Relaxed structures: SrYBS4

One point defect at a time was put into SrYBS4: B vacancy; S-on-B antisite; S vacancy (site 2 of 3). The perfect cell has 28 atoms. Its lattice was held, and the atoms relaxed.

SrYBS4 (P21/m), relaxed in r2SCAN+D3(BJ)-ATM:
{"group": "P2_1/m", "cell": {"a": 6.126, "b": 6.258, "c": 7.917, "beta": 107.63}, "sites": [["B", "2e", 0.2844, 0.25, 0.1903], ["S", "2e", 0.0954, 0.25, 0.3504], ["S", "2e", 0.1075, 0.25, 0.94], ["S", "4f", 0.4859, 0.0079, 0.2366], ["Sr", "2e", 0.2195, 0.75, 0.4291], ["Y", "2e", 0.2706, 0.75, 0.9468]]}

A neutral B vacancy in SrYBS4 (P21/m), 28-atom cell, spin-polarized, relaxed in r2SCAN:
27
Lattice="3.7727 0 7.5825 -6.1569 6.2966 0.0056 -6.1569 -6.2966 0.0056" pbc="T T T"
Y -7.923 -1.835 0.426
Y -1.766 -1.314 0.421
S -7.064 1.574 0.529
S -6.888 -4.722 0.605
B -4.859 -1.57 1.432
B -4.859 4.719 1.432
S -3.691 -3.057 1.711
S -9.848 -0.092 1.716
S -3.754 -0.04 1.808
S -3.754 3.188 1.808
S -6.392 -1.619 2.64
S -0.235 -1.529 2.634
Sr -5.864 -4.722 3.195
Sr -5.639 1.574 3.368
Sr -2.684 -1.836 4.322
Sr -8.841 -1.313 4.328
S -8.041 1.574 4.776
S -2.23 1.574 4.942
S -4.906 -3.658 5.773
S 1.251 0.509 5.767
S -4.783 -0.033 5.867
S -4.783 3.181 5.867
B -3.692 1.574 6.204
S -1.601 -1.472 7.131
Y -6.799 1.574 7.116
S -1.601 4.62 7.131
Y -0.807 1.574 7.229

A neutral B vacancy in SrYBS4 (P21/m), 28-atom cell, spin-polarized, relaxed in PBEsol:
27
Lattice="3.6931 0 7.5009 -6.0616 6.1944 0.0227 -6.0616 -6.1944 0.0227" pbc="T T T"
Y -7.805 -1.794 0.432
Y -1.744 -1.303 0.409
S -6.974 1.549 0.549
S -6.796 -4.646 0.612
B -4.793 -1.546 1.442
B -4.793 4.643 1.442
S -3.617 -3.025 1.717
S -9.679 -0.072 1.74
S -3.679 -0.025 1.827
S -3.679 3.122 1.827
S -6.304 -1.594 2.648
S -0.242 -1.503 2.626
Sr -5.773 -4.646 3.182
Sr -5.601 1.549 3.334
Sr -2.66 -1.784 4.293
Sr -8.721 -1.313 4.316
S -7.971 1.549 4.751
S -2.197 1.549 4.884
S -4.835 -3.58 5.739
S 1.227 0.483 5.716
S -4.742 -0.046 5.799
S -4.742 3.143 5.799
B -3.654 1.549 6.141
S -1.574 -1.451 7.061
Y -6.713 1.549 7.06
S -1.574 4.548 7.061
Y -0.808 1.549 7.17

A neutral B vacancy in SrYBS4 (P21/m), 28-atom cell, spin-polarized, relaxed in r2SCAN+D3(BJ)-ATM:
27
Lattice="3.7444 0 7.5376 -6.1256 6.2577 0.013 -6.1256 -6.2577 0.013" pbc="T T T"
Y -7.883 -1.819 0.431
Y -1.757 -1.31 0.418
S -7.035 1.564 0.537
S -6.86 -4.693 0.61
B -4.831 -1.56 1.437
B -4.831 4.689 1.437
S -3.665 -3.046 1.712
S -9.791 -0.083 1.725
S -3.726 -0.034 1.817
S -3.726 3.163 1.817
S -6.358 -1.607 2.646
S -0.233 -1.522 2.633
Sr -5.835 -4.693 3.187
Sr -5.635 1.564 3.345
Sr -2.679 -1.807 4.303
Sr -8.804 -1.322 4.316
S -8.025 1.564 4.753
S -2.225 1.564 4.907
S -4.887 -3.628 5.748
S 1.239 0.499 5.735
S -4.775 -0.039 5.828
S -4.775 3.168 5.828
B -3.686 1.564 6.166
S -1.592 -1.463 7.091
Y -6.775 1.564 7.081
S -1.592 4.591 7.091
Y -0.81 1.564 7.194

A neutral S-on-B antisite in SrYBS4 (P21/m), 28-atom cell, spin-polarized, relaxed in r2SCAN:
28
Lattice="3.7727 0 7.5825 -6.1569 6.2966 0.0056 -6.1569 -6.2966 0.0056" pbc="T T T"
S -7.064 -4.722 0.542
Y -7.893 -1.652 0.477
Y -1.736 -1.497 0.471
S -6.826 1.574 0.538
B -4.836 -1.614 1.491
B -4.836 4.762 1.491
S -3.705 -0.082 1.796
S -3.705 3.23 1.796
S -3.703 -3.095 1.886
S -9.86 -0.053 1.891
S -6.384 -1.531 2.685
S -6.384 4.679 2.685
Sr -6.082 -4.722 3.122
Sr -5.608 1.574 3.29
Sr -2.661 -1.493 4.374
Sr -2.661 4.642 4.374
S -7.961 1.574 4.831
S -2.14 1.574 5.025
S -4.011 -4.722 5.09
S -5.082 -2.997 5.7
S 1.074 -0.151 5.694
S -4.771 0.063 5.936
S -4.771 3.085 5.936
B -3.643 1.574 6.288
S -1.556 -1.7 7.173
Y -0.503 1.574 7.242
S -1.556 4.848 7.173
Y -6.869 1.574 7.321

A neutral S-on-B antisite in SrYBS4 (P21/m), 28-atom cell, spin-polarized, relaxed in PBEsol:
28
Lattice="3.6931 0 7.5009 -6.0616 6.1944 0.0227 -6.0616 -6.1944 0.0227" pbc="T T T"
S -7.001 -4.646 0.513
Y -7.784 -1.604 0.49
Y -1.722 -1.493 0.467
S -6.716 1.549 0.553
B -4.761 -1.585 1.507
B -4.761 4.683 1.507
S -3.623 -0.069 1.814
S -3.623 3.166 1.814
S -3.638 -3.07 1.9
S -9.7 -0.028 1.923
S -6.293 -1.498 2.694
S -6.293 4.595 2.694
Sr -6.024 -4.646 3.092
Sr -5.539 1.549 3.259
Sr -2.629 -1.475 4.348
Sr -2.629 4.572 4.348
S -7.859 1.549 4.806
S -3.971 -4.646 5.043
S -2.112 1.549 4.983
S -5.041 -2.9 5.648
S 1.02 -0.197 5.625
S -4.741 0.054 5.874
S -4.741 3.043 5.874
B -3.601 1.549 6.227
S -1.533 -1.677 7.111
S -1.533 4.775 7.111
Y -0.456 1.549 7.175
Y -6.778 1.549 7.273

A neutral S-on-B antisite in SrYBS4 (P21/m), 28-atom cell, spin-polarized, relaxed in r2SCAN+D3(BJ)-ATM:
28
Lattice="3.7444 0 7.5376 -6.1256 6.2577 0.013 -6.1256 -6.2577 0.013" pbc="T T T"
S -7.039 -4.693 0.532
Y -7.854 -1.634 0.484
Y -1.729 -1.495 0.471
S -6.798 1.564 0.55
B -4.808 -1.601 1.498
B -4.808 4.73 1.498
S -3.674 -0.076 1.803
S -3.674 3.205 1.803
S -3.681 -3.085 1.888
S -9.807 -0.044 1.901
S -6.35 -1.517 2.689
S -6.35 4.646 2.689
Sr -6.071 -4.693 3.108
Sr -5.579 1.564 3.282
Sr -2.648 -1.494 4.356
Sr -2.648 4.623 4.356
S -7.929 1.564 4.801
S -2.14 1.564 4.995
S -4.007 -4.693 5.058
S -5.071 -2.97 5.667
S 1.055 -0.159 5.654
S -4.765 0.057 5.902
S -4.765 3.071 5.902
B -3.637 1.564 6.256
S -1.55 -1.679 7.135
S -1.55 4.808 7.135
Y -0.503 1.564 7.204
Y -6.843 1.564 7.286

A neutral S vacancy (site 2 of 3) in SrYBS4 (P21/m), 28-atom cell, relaxed in r2SCAN:
27
Lattice="3.7727 0 7.5825 -6.1569 6.2966 0.0056 -6.1569 -6.2966 0.0056" pbc="T T T"
Y -7.963 -1.558 0.395
Y -1.806 -1.59 0.389
S -6.859 1.574 0.402
S -7.081 -4.722 0.637
B -4.883 -1.604 1.443
B -4.883 4.752 1.443
S -3.756 -0.075 1.742
S -3.756 3.224 1.742
S -3.747 -3.113 1.807
S -9.904 -0.036 1.812
S -0.271 -1.612 2.656
S -6.428 -1.536 2.661
Sr -5.801 1.574 3.178
Sr -5.792 -4.722 3.297
Sr -2.761 -1.445 4.33
Sr -2.761 4.593 4.33
S -2.131 1.574 4.953
S -4.642 -3.216 5.785
S -4.88 0.085 5.807
S 1.514 0.067 5.779
S -4.88 3.064 5.807
B -3.48 -4.722 6.247
B -3.717 1.574 6.157
S -1.604 -1.715 7.134
Y -0.415 1.574 7.128
S -1.604 4.864 7.134
Y -6.994 1.574 7.19

A neutral S vacancy (site 2 of 3) in SrYBS4 (P21/m), 28-atom cell, relaxed in PBEsol:
27
Lattice="3.6931 0 7.5009 -6.0616 6.1944 0.0227 -6.0616 -6.1944 0.0227" pbc="T T T"
Y -1.788 -1.567 0.391
Y -7.85 -1.53 0.414
S -6.758 1.549 0.419
S -6.995 -4.646 0.638
B -4.808 -1.58 1.456
B -4.808 4.677 1.456
S -3.675 -3.085 1.811
S -3.685 -0.059 1.76
S -9.737 -0.012 1.834
S -3.685 3.156 1.76
S -0.274 -1.576 2.648
S -6.335 -1.521 2.67
Sr -5.737 1.549 3.16
Sr -5.724 -4.646 3.274
Sr -2.719 -1.431 4.302
Sr -2.719 4.528 4.302
S -2.11 1.549 4.906
S -4.6 -3.145 5.723
S 1.461 0.048 5.7
S -4.847 0.068 5.748
S -4.847 3.03 5.748
B -3.68 1.549 6.093
B -3.465 -4.646 6.189
S -1.585 -1.695 7.068
Y -6.885 1.549 7.14
Y -0.404 1.549 7.063
S -1.585 4.792 7.068

A neutral S vacancy (site 2 of 3) in SrYBS4 (P21/m), 28-atom cell, relaxed in r2SCAN+D3(BJ)-ATM:
27
Lattice="3.7444 0 7.5376 -6.1256 6.2577 0.013 -6.1256 -6.2577 0.013" pbc="T T T"
Y -7.924 -1.55 0.404
Y -1.798 -1.578 0.391
S -6.836 1.564 0.412
S -7.046 -4.693 0.634
B -4.853 -1.592 1.45
B -4.853 4.721 1.45
S -3.719 -3.1 1.808
S -3.732 -0.065 1.753
S -9.845 -0.028 1.821
S -3.732 3.194 1.753
S -0.269 -1.595 2.653
S -6.395 -1.533 2.666
Sr -5.795 1.564 3.175
Sr -5.773 -4.693 3.284
Sr -2.744 -1.445 4.312
Sr -2.744 4.574 4.312
S -2.132 1.564 4.92
S -4.634 -3.191 5.747
S 1.491 0.062 5.734
S -4.875 0.077 5.771
S -4.875 3.052 5.771
B -3.713 1.564 6.12
B -3.471 -4.693 6.201
S -1.596 -1.691 7.095
Y -0.427 1.564 7.092
S -1.596 4.82 7.095
Y -6.958 1.564 7.153
